Relaxed structures: Zn4S3Te

One point defect at a time was put into Zn4S3Te: S vacancy (site 1 of 3); Zn vacancy (site 1 of 4); Zn vacancy (site 4 of 4). The perfect cell has 32 atoms. Its lattice was held, and the atoms relaxed.

Zn4S3Te (R3m), relaxed in r2SCAN+D4:
{"group": "R3m", "cell": {"a": 3.926, "c": 38.514}, "sites": [["S", "3a", 0, 0, 0.1828], ["S", "3a", 0, 0, 0.4373], ["S", "3a", 0, 0, 0.6918], ["Te", "3a", 0, 0, 0.9386], ["Zn", "3a", 0, 0, 0.0067], ["Zn", "3a", 0, 0, 0.2426], ["Zn", "3a", 0, 0, 0.4979], ["Zn", "3a", 0, 0, 0.7523]]}

A neutral S vacancy (site 1 of 3) in Zn4S3Te (R3m), 32-atom cell, relaxed in r2SCAN:
{"group": "R3m", "cell": {"a": 7.885, "c": 38.656}, "sites": [["S", "3a", 0, 0, 0.4383], ["S", "3a", 0, 0, 0.6912], ["S", "9b", 0.0018, 0.5009, 0.1847], ["S", "9b", 0.167, 0.3339, 0.0256], ["S", "9b", 0.1682, 0.3364, 0.773], ["Te", "3a", 0, 0, 0.9395], ["Te", "9b", 0.0239, 0.5119, 0.9357], ["Zn", "3a", 0, 0, 0.0071], ["Zn", "3a", 0, 0, 0.2225], ["Zn", "3a", 0, 0, 0.4987], ["Zn", "3a", 0, 0, 0.7528], ["Zn", "9b", 0.003, 0.5015, 0.0048], ["Zn", "9b", 0.0046, 0.5023, 0.5005], ["Zn", "9b", 0.006, 0.503, 0.2454], ["Zn", "9b", 0.1669, 0.3339, 0.0861]]}

A neutral S vacancy (site 1 of 3) in Zn4S3Te (R3m), 32-atom cell, relaxed in PBEsol:
{"group": "R3m", "cell": {"a": 7.828, "c": 38.431}, "sites": [["S", "3a", 0, 0, 0.3089], ["S", "3a", 0, 0, 0.5617], ["S", "9b", 0.0007, 0.5003, 0.3078], ["S", "9b", 0.0031, 0.5015, 0.5603], ["S", "9b", 0.1677, 0.3354, 0.1485], ["Te", "3a", 0, 0, 0.0604], ["Te", "9b", 0.1803, 0.3607, 0.3978], ["Zn", "3a", 0, 0, 0.2472], ["Zn", "3a", 0, 0, 0.5012], ["Zn", "3a", 0, 0, 0.7787], ["Zn", "3a", 0, 0, 0.9929], ["Zn", "9b", 0.0005, 0.5002, 0.2471], ["Zn", "9b", 0.1683, 0.3366, 0.8327], ["Zn", "9b", 0.1683, 0.3366, 0.3285], ["Zn", "9b", 0.1701, 0.3401, 0.088]]}

A neutral S vacancy (site 1 of 3) in Zn4S3Te (R3m), 32-atom cell, relaxed in r2SCAN+D4:
{"group": "R3m", "cell": {"a": 7.853, "c": 38.514}, "sites": [["S", "3a", 0, 0, 0.3087], ["S", "3a", 0, 0, 0.5617], ["S", "9b", 0.0007, 0.5003, 0.3078], ["S", "9b", 0.0034, 0.5017, 0.5603], ["S", "9b", 0.1675, 0.335, 0.1487], ["Te", "3a", 0, 0, 0.0604], ["Te", "9b", 0.1788, 0.3576, 0.3977], ["Zn", "3a", 0, 0, 0.2471], ["Zn", "3a", 0, 0, 0.5013], ["Zn", "3a", 0, 0, 0.7778], ["Zn", "3a", 0, 0, 0.9929], ["Zn", "9b", 0.0005, 0.5002, 0.2472], ["Zn", "9b", 0.1674, 0.3349, 0.8327], ["Zn", "9b", 0.1682, 0.3363, 0.3285], ["Zn", "9b", 0.1696, 0.3392, 0.0882]]}

A neutral Zn vacancy (site 1 of 4) in Zn4S3Te (R3m), 32-atom cell, spin-polarized, relaxed in r2SCAN:
{"group": "R3m", "cell": {"a": 7.885, "c": 38.656}, "sites": [["S", "3a", 0, 0, 0.182], ["S", "3a", 0, 0, 0.4375], ["S", "3a", 0, 0, 0.6912], ["S", "9b", 0.0046, 0.5023, 0.6911], ["S", "9b", 0.1667, 0.3335, 0.7699], ["S", "9b", 0.1673, 0.3346, 0.5156], ["Te", "3a", 0, 0, 0.9445], ["Te", "9b", 0.1678, 0.3355, 0.2728], ["Zn", "3a", 0, 0, 0.241], ["Zn", "3a", 0, 0, 0.4969], ["Zn", "3a", 0, 0, 0.7516], ["Zn", "9b", 0.0003, 0.5001, 0.4961], ["Zn", "9b", 0.0138, 0.5069, 0.0127], ["Zn", "9b", 0.1672, 0.3343, 0.0836], ["Zn", "9b", 0.1739, 0.3479, 0.5745]]}

A neutral Zn vacancy (site 1 of 4) in Zn4S3Te (R3m), 32-atom cell, spin-polarized, relaxed in PBEsol:
{"group": "R3m", "cell": {"a": 7.828, "c": 38.431}, "sites": [["S", "3a", 0, 0, 0.3091], ["S", "3a", 0, 0, 0.5627], ["S", "3a", 0, 0, 0.818], ["S", "9b", 0.0003, 0.5002, 0.5636], ["S", "9b", 0.0015, 0.5007, 0.8177], ["S", "9b", 0.1706, 0.3413, 0.6426], ["Te", "3a", 0, 0, 0.054], ["Te", "9b", 0.003, 0.5015, 0.0602], ["Zn", "3a", 0, 0, 0.2486], ["Zn", "3a", 0, 0, 0.503], ["Zn", "3a", 0, 0, 0.7589], ["Zn", "9b", 0.0011, 0.5006, 0.25], ["Zn", "9b", 0.0173, 0.5087, 0.7587], ["Zn", "9b", 0.1668, 0.3336, 0.8373], ["Zn", "9b", 0.1738, 0.3476, 0.3208]]}

A neutral Zn vacancy (site 1 of 4) in Zn4S3Te (R3m), 32-atom cell, spin-polarized, relaxed in r2SCAN+D4:
{"group": "R3m", "cell": {"a": 7.853, "c": 38.514}, "sites": [["S", "3a", 0, 0, 0.3089], ["S", "3a", 0, 0, 0.5626], ["S", "3a", 0, 0, 0.818], ["S", "9b", 0.0002, 0.5001, 0.5635], ["S", "9b", 0.0013, 0.5007, 0.8177], ["S", "9b", 0.1697, 0.3394, 0.6424], ["Te", "3a", 0, 0, 0.0548], ["Te", "9b", 0.0024, 0.5012, 0.0605], ["Zn", "3a", 0, 0, 0.2485], ["Zn", "3a", 0, 0, 0.5031], ["Zn", "3a", 0, 0, 0.759], ["Zn", "9b", 0.0008, 0.5004, 0.2498], ["Zn", "9b", 0.0156, 0.5078, 0.7587], ["Zn", "9b", 0.1668, 0.3336, 0.8373], ["Zn", "9b", 0.1736, 0.3471, 0.3207]]}

A neutral Zn vacancy (site 4 of 4) in Zn4S3Te (R3m), 32-atom cell, spin-polarized, relaxed in r2SCAN:
{"group": "R3m", "cell": {"a": 7.885, "c": 38.656}, "sites": [["S", "3a", 0, 0, 0.1822], ["S", "3a", 0, 0, 0.436], ["S", "3a", 0, 0, 0.6933], ["S", "9b", 0.0008, 0.5004, 0.4361], ["S", "9b", 0.1667, 0.3335, 0.5149], ["S", "9b", 0.1671, 0.3341, 0.0254], ["Te", "3a", 0, 0, 0.9391], ["Te", "9b", 0.0001, 0.5, 0.9395], ["Zn", "3a", 0, 0, 0.011], ["Zn", "3a", 0, 0, 0.2401], ["Zn", "3a", 0, 0, 0.4954], ["Zn", "9b", 0.0014, 0.5007, 0.2399], ["Zn", "9b", 0.0114, 0.5057, 0.7546], ["Zn", "9b", 0.1675, 0.3349, 0.8277], ["Zn", "9b", 0.1715, 0.343, 0.3455]]}

A neutral Zn vacancy (site 4 of 4) in Zn4S3Te (R3m), 32-atom cell, spin-polarized, relaxed in PBEsol:
{"group": "R3m", "cell": {"a": 7.828, "c": 38.431}, "sites": [["S", "3a", 0, 0, 0.3055], ["S", "3a", 0, 0, 0.5642], ["S", "3a", 0, 0, 0.8181], ["S", "9b", 0.0003, 0.5001, 0.8186], ["S", "9b", 0.0009, 0.5004, 0.3078], ["S", "9b", 0.1693, 0.3385, 0.8976], ["Te", "3a", 0, 0, 0.0606], ["Te", "9b", 0.1667, 0.3333, 0.3934], ["Zn", "3a", 0, 0, 0.5047], ["Zn", "3a", 0, 0, 0.76], ["Zn", "3a", 0, 0, 0.989], ["Zn", "9b", 0.0018, 0.5009, 0.5059], ["Zn", "9b", 0.01, 0.505, 0.9879], ["Zn", "9b", 0.1674, 0.3349, 0.0936], ["Zn", "9b", 0.173, 0.346, 0.5785]]}

A neutral Zn vacancy (site 4 of 4) in Zn4S3Te (R3m), 32-atom cell, spin-polarized, relaxed in r2SCAN+D4:
{"group": "R3m", "cell": {"a": 7.853, "c": 38.514}, "sites": [["S", "3a", 0, 0, 0.3063], ["S", "3a", 0, 0, 0.5641], ["S", "3a", 0, 0, 0.818], ["S", "9b", 0.0001, 0.5001, 0.8184], ["S", "9b", 0.0008, 0.5004, 0.3079], ["S", "9b", 0.1681, 0.3362, 0.8974], ["Te", "3a", 0, 0, 0.0608], ["Te", "9b", 0.1667, 0.3335, 0.3936], ["Zn", "3a", 0, 0, 0.5047], ["Zn", "3a", 0, 0, 0.76], ["Zn", "3a", 0, 0, 0.989], ["Zn", "9b", 0.0013, 0.5006, 0.5058], ["Zn", "9b", 0.0098, 0.5049, 0.9878], ["Zn", "9b", 0.1675, 0.3349, 0.0935], ["Zn", "9b", 0.1725, 0.345, 0.5787]]}
